Relaxed structures: La2SbSe

The Se and Sb atoms of La2SbSe were arranged in different patterns on the sites that they share. All patterns used one cell of 16 atoms with 8 of these sites, and the atoms and the lattice relaxed.

La2SbSe (R-3m), relaxed in PBEsol (VASP):
{"group": "R-3m", "cell": {"a": 4.429, "c": 21.466}, "sites": [["La", "6c", 0, 0, 0.246], ["Sb", "3a", 0, 0, 0], ["Se", "3b", 0, 0, 0.5]]}

La2SbSe (P4/mmm), relaxed in PBEsol (VASP):
{"group": "P4/mmm", "cell": {"a": 4.425, "c": 6.253}, "sites": [["La", "1b", 0, 0, 0.5], ["La", "1c", 0.5, 0.5, 0], ["Sb", "1a", 0, 0, 0], ["Se", "1d", 0.5, 0.5, 0.5]]}
